Relaxed structures: In5Ga3S8

In In5Ga3S8, every S atom was replaced by Se or Te. Each began in the structure of In5Ga3S8, and the atoms and the lattice relaxed within its symmetry.

In5Ga3Se8 (Pm), held on the lattice of In5Ga3S8, relaxed in PBEsol (VASP) (doubtful):
{"group": "Pm", "cell": {"a": 4.391, "b": 3.823, "c": 20.647, "beta": 90.21}, "sites": [["Ga", "1a", 0.1412, 0, 0.564], ["Ga", "1a", 0.8649, 0, 0.9347], ["Ga", "1b", 0.3592, 0.5, 0.8112], ["In", "1a", 0.1025, 0, 0.0492], ["In", "1a", 0.9008, 0, 0.4497], ["In", "1b", 0.3847, 0.5, 0.3095], ["In", "1b", 0.602, 0.5, 0.6985], ["In", "1b", 0.6157, 0.5, 0.1892], ["Se", "1a", 0.0056, 0, 0.8223], ["Se", "1a", 0.0126, 0, 0.6774], ["Se", "1a", 0.0316, 0, 0.1742], ["Se", "1a", 0.9695, 0, 0.324], ["Se", "1b", 0.4795, 0.5, 0.4325], ["Se", "1b", 0.4988, 0.5, 0.575], ["Se", "1b", 0.5083, 0.5, 0.9228], ["Se", "1b", 0.5231, 0.5, 0.0657]]}
